Relaxed structures: TaNb2CN2

In TaNb2CN2, every Nb atom was replaced by Ti, V or W. Each began in the structure of TaNb2CN2, and the atoms and the lattice relaxed within its symmetry.

TaNb2CN2 (P3m1), relaxed in LAK (VASP):
{"group": "P3m1", "cell": {"a": 3.007, "c": 8.679}, "sites": [["C", "1b", "1/3", "2/3", 0.3345], ["N", "1b", "1/3", "2/3", 0.6682], ["N", "1b", "1/3", "2/3", 0.9967], ["Nb", "1c", "2/3", "1/3", 0.1692], ["Nb", "1c", "2/3", "1/3", 0.834], ["Ta", "1c", "2/3", "1/3", 0.4975]]}

TaW2CN2 (P3m1), relaxed in PBE (VASP):
{"group": "P3m1", "cell": {"a": 2.927, "c": 8.623}, "sites": [["C", "1b", "1/3", "2/3", 0.3252], ["N", "1b", "1/3", "2/3", 0.6752], ["N", "1b", "1/3", "2/3", 0.9987], ["Ta", "1c", "2/3", "1/3", 0.4987], ["W", "1c", "2/3", "1/3", 0.1671], ["W", "1c", "2/3", "1/3", 0.835]]}

TaW2CN2 (P3m1), relaxed in LAK (VASP):
{"group": "P3m1", "cell": {"a": 2.937, "c": 8.661}, "sites": [["C", "1b", "1/3", "2/3", 0.3249], ["N", "1b", "1/3", "2/3", 0.6757], ["N", "1b", "1/3", "2/3", 0.9984], ["Ta", "1c", "2/3", "1/3", 0.498], ["W", "1c", "2/3", "1/3", 0.1679], ["W", "1c", "2/3", "1/3", 0.835]]}

TaV2CN2 (P3m1), held on the lattice of TaNb2CN2, spin-polarized, relaxed in PBE (VASP):
{"group": "P3m1", "cell": {"a": 2.99, "c": 8.624}, "sites": [["C", "1b", "1/3", "2/3", 0.3212], ["N", "1b", "1/3", "2/3", 0.6785], ["N", "1b", "1/3", "2/3", 0.9935], ["Ta", "1c", "2/3", "1/3", 0.4997], ["V", "1c", "2/3", "1/3", 0.1656], ["V", "1c", "2/3", "1/3", 0.8415]]}
